Relaxed structures: GdScO3

In GdScO3, a fraction x of the Gd atoms was replaced by Y. Every composition used one cell of 20 atoms with 4 of these sites, and the atoms and the lattice relaxed.

GdScO3 (Pnma), spin-polarized, relaxed in PBEsol:
{"group": "Pnma", "cell": {"a": 5.716, "b": 7.9, "c": 5.446}, "sites": [["Gd", "4c", 0.061, 0.25, 0.4811], ["O", "4c", 0.051, 0.75, 0.1236], ["O", "8d", 0.1959, 0.5649, 0.6935], ["Sc", "4a", 0, 0, 0]]}

GdScO3 (Pnma), spin-polarized, relaxed in r2SCAN:
{"group": "Pnma", "cell": {"a": 5.749, "b": 7.945, "c": 5.479}, "sites": [["Gd", "4c", 0.0606, 0.25, 0.4819], ["O", "4c", 0.0503, 0.75, 0.1221], ["O", "8d", 0.1955, 0.5639, 0.6931], ["Sc", "4a", 0, 0, 0]]}

GdScO3 (Pnma), spin-polarized, relaxed in HISS:
{"group": "Pnma", "cell": {"a": 5.729, "b": 7.925, "c": 5.469}, "sites": [["Gd", "4c", 0.0599, 0.25, 0.4819], ["O", "4c", 0.0505, 0.75, 0.1211], ["O", "8d", 0.1964, 0.5637, 0.6943], ["Sc", "4a", 0, 0, 0]]}

GdScO3 (Pnma), spin-polarized, relaxed in HSE06:
{"group": "Pnma", "cell": {"a": 5.737, "b": 7.952, "c": 5.477}, "sites": [["Gd", "4c", 0.0594, 0.25, 0.4816], ["O", "4c", 0.0508, 0.75, 0.1219], ["O", "8d", 0.1964, 0.5642, 0.6944], ["Sc", "4a", 0, 0, 0]]}

Gd3YSc4O12 (Pm), spin-polarized, relaxed in r2SCAN:
{"group": "Pm", "cell": {"a": 5.465, "b": 7.936, "c": 5.741, "beta": 90.0}, "sites": [["Gd", "1a", 0.9827, 0, 0.561], ["Gd", "1b", 0.019, 0.5, 0.4385], ["Gd", "1b", 0.482, 0.5, 0.9404], ["O", "1a", 0.1297, 0, 0.9491], ["O", "1a", 0.3775, 0, 0.444], ["O", "1b", 0.622, 0.5, 0.5509], ["O", "1b", 0.8784, 0.5, 0.0496], ["O", "2c", 0.1913, 0.3129, 0.6944], ["O", "2c", 0.3066, 0.3142, 0.1962], ["O", "2c", 0.6909, 0.1834, 0.8072], ["O", "2c", 0.8053, 0.1844, 0.3031], ["Sc", "2c", 0.0005, 0.2488, 0.0001], ["Sc", "2c", 0.4999, 0.2492, 0.5007], ["Y", "1a", 0.5198, 0, 0.0629]]}

Gd3YSc4O12 (Pm), spin-polarized, relaxed in HSE06:
{"group": "Pm", "cell": {"a": 5.461, "b": 7.943, "c": 5.727, "beta": 90.0}, "sites": [["Gd", "1a", 0.5183, 0, 0.9416], ["Gd", "1a", 0.9807, 0, 0.4397], ["Gd", "1b", 0.0176, 0.5, 0.5599], ["O", "1a", 0.1215, 0, 0.0501], ["O", "1a", 0.3783, 0, 0.5515], ["O", "1b", 0.6222, 0.5, 0.4429], ["O", "1b", 0.8698, 0.5, 0.9487], ["O", "2c", 0.196, 0.316, 0.3022], ["O", "2c", 0.308, 0.3172, 0.8065], ["O", "2c", 0.6948, 0.1854, 0.1972], ["O", "2c", 0.8076, 0.1869, 0.6953], ["Sc", "2c", 0.5002, 0.251, 0.5006], ["Sc", "2c", 0.9995, 0.2513, 0.0002], ["Y", "1b", 0.4797, 0.5, 0.0617]]}

GdYSc2O6 (Pmn21), spin-polarized, relaxed in r2SCAN:
{"group": "Pmn2_1", "cell": {"a": 7.927, "b": 5.732, "c": 5.45}, "sites": [["Gd", "2a", 0, 0.69, 0.5173], ["O", "2a", 0, 0.3015, 0.3703], ["O", "2a", 0, 0.8053, 0.122], ["O", "4b", 0.184, 0.9477, 0.6951], ["O", "4b", 0.1843, 0.4419, 0.8108], ["Sc", "4b", 0.2497, 0.2506, 0.4997], ["Y", "2a", 0, 0.1863, 0.9793]]}

GdYSc2O6 (Pmn21), spin-polarized, relaxed in HISS:
{"group": "Pmn2_1", "cell": {"a": 7.906, "b": 5.708, "c": 5.437}, "sites": [["Gd", "2a", 0, 0.6907, 0.5175], ["O", "2a", 0, 0.3018, 0.3706], ["O", "2a", 0, 0.8062, 0.1212], ["O", "4b", 0.1839, 0.9488, 0.6965], ["O", "4b", 0.1842, 0.4427, 0.8098], ["Sc", "4b", 0.2497, 0.2504, 0.4997], ["Y", "2a", 0, 0.1868, 0.9789]]}

GdYSc2O6 (Pmn21), spin-polarized, relaxed in HSE06:
{"group": "Pmn2_1", "cell": {"a": 7.934, "b": 5.716, "c": 5.445}, "sites": [["Gd", "2a", 0, 0.6912, 0.5177], ["O", "2a", 0, 0.302, 0.3698], ["O", "2a", 0, 0.8065, 0.1219], ["O", "4b", 0.1834, 0.9488, 0.6966], ["O", "4b", 0.1837, 0.4426, 0.8097], ["Sc", "4b", 0.2497, 0.2504, 0.4997], ["Y", "2a", 0, 0.1874, 0.9786]]}

GdY3Sc4O12 (Pm), spin-polarized, relaxed in r2SCAN:
{"group": "Pm", "cell": {"a": 5.435, "b": 7.919, "c": 5.722, "beta": 90.0}, "sites": [["Gd", "1a", 0.9818, 0, 0.5609], ["O", "1a", 0.129, 0, 0.9491], ["O", "1a", 0.3781, 0, 0.444], ["O", "1b", 0.6299, 0.5, 0.5574], ["O", "1b", 0.8706, 0.5, 0.0561], ["O", "2c", 0.1908, 0.3175, 0.6932], ["O", "2c", 0.3072, 0.3186, 0.1949], ["O", "2c", 0.6893, 0.1841, 0.8075], ["O", "2c", 0.8069, 0.185, 0.3035], ["Sc", "2c", 0.5004, 0.2512, 0.4998], ["Sc", "2c", 0.9999, 0.2508, 0.9992], ["Y", "1a", 0.5205, 0, 0.0628], ["Y", "1b", 0.0198, 0.5, 0.4359], ["Y", "1b", 0.4812, 0.5, 0.9377]]}

GdY3Sc4O12 (Pm), spin-polarized, relaxed in HSE06:
{"group": "Pm", "cell": {"a": 5.428, "b": 7.926, "c": 5.705, "beta": 90.0}, "sites": [["Gd", "1b", 0.0185, 0.5, 0.5597], ["O", "1a", 0.1301, 0, 0.0571], ["O", "1a", 0.3696, 0, 0.5585], ["O", "1b", 0.6216, 0.5, 0.4428], ["O", "1b", 0.8704, 0.5, 0.9486], ["O", "2c", 0.1945, 0.3155, 0.3024], ["O", "2c", 0.3095, 0.3166, 0.8067], ["O", "2c", 0.6941, 0.1805, 0.1957], ["O", "2c", 0.8082, 0.1819, 0.6939], ["Sc", "2c", 0.0002, 0.249, 0.9994], ["Sc", "2c", 0.4995, 0.2487, 0.4998], ["Y", "1a", 0.5195, 0, 0.939], ["Y", "1a", 0.9795, 0, 0.437], ["Y", "1b", 0.4788, 0.5, 0.0615]]}

YScO3 (Pnma), relaxed in PBEsol:
{"group": "Pnma", "cell": {"a": 5.683, "b": 7.869, "c": 5.39}, "sites": [["O", "4c", 0.057, 0.75, 0.1302], ["O", "8d", 0.1943, 0.5684, 0.6915], ["Sc", "4a", 0, 0, 0], ["Y", "4c", 0.0635, 0.25, 0.4795]]}

YScO3 (Pnma), relaxed in HISS:
{"group": "Pnma", "cell": {"a": 5.685, "b": 7.89, "c": 5.404}, "sites": [["O", "4c", 0.0577, 0.75, 0.1293], ["O", "8d", 0.1948, 0.5681, 0.6922], ["Sc", "4a", 0, 0, 0], ["Y", "4c", 0.0625, 0.25, 0.4797]]}
